Crystal record: InAl2CNO (R-3m)

InAl2CNO was derived from ScAl2CNO (R-3m) by replacing Sc by In.

The geometry is from r2SCAN (our DFT code, 500 eV cutoff) under symmetry constraints. Single-point runs followed with TASK (VASP). Values from PBEsol (our DFT code) and the machine-learned potential MACE-MPA-0 follow a separate relaxation.

Computing times, on virtual CPUs of a shared AMD EPYC server
Method | k-points | One run
r2SCAN (our DFT code) | 9×9×9 | 73 s on 1 CPU
r2SCAN (VASP) | 9×9×9 | not given
PBEsol (our DFT code) | 9×9×9 | 38 s on 1 CPU
rSCAN (VASP) | 9×9×9 | not given
TASK (VASP) | 9×9×9 | not given
HISS (our DFT code) | 5×5×5 | 51 s on 2 CPUs
MACE-MPA-0 | n/a | under 1 s on 1 CPU
One run is the wall time to compute the 12-atom cell from scratch, at fixed geometry with those k-points, plus any analysis of its bands, orbitals and charges, which differs between methods. Semilocal runs correct the energies, forces and stresses of HISS (our DFT code) for a coarse k-mesh, and a single run's time leaves them out.

The formation energy's elemental references include diamond-cubic C. TASK is a meta-GGA for band gaps, whose exchange depends strongly on the kinetic energy density, with LDA correlation.

data_InAl2CNO
_symmetry_space_group_name_H-M 'R-3m'
_symmetry_Int_Tables_number 166
_cell_length_a 3.254
_cell_length_b 3.254
_cell_length_c 45.392
_cell_angle_alpha 90
_cell_angle_beta 90
_cell_angle_gamma 120
loop_
_atom_site_label
_atom_site_fract_x
_atom_site_fract_y
_atom_site_fract_z
C1 0 0 0.2017
N1 0 0 0.0736
O1 0 0 0.3093
Al1 0 0 0.1166
Al2 0 0 0.2682
In1 0 0 0
In2 0 0 0.5

Band gap (eV): r2SCAN gives 0.00, PBEsol gives 0.00, TASK gives 0.38
Formation energy (eV/atom): r2SCAN gives −1.061, PBEsol gives −0.899, MACE-MPA-0 gives −0.917
Volume per atom (Å³): r2SCAN gives 11.56, PBEsol gives 11.59, MACE-MPA-0 gives 12.04
Bulk modulus (GPa): PBEsol gives 172, MACE-MPA-0 gives 174
Harmonic-mean electron mass (m_e): TASK gives 0.355
Harmonic-mean hole mass (m_e): TASK gives 0.59
Shear modulus (GPa): PBEsol gives 93, MACE-MPA-0 gives 79
Debye temperature from elasticity (K): PBEsol gives 628, MACE-MPA-0 gives 587
Highest TO phonon at Γ (cm⁻¹): r2SCAN gives 708, PBEsol gives 683, MACE-MPA-0 gives 696

It has no band gap in r2SCAN.

At 0 K, r2SCAN finds no imaginary vibration at the zone centre.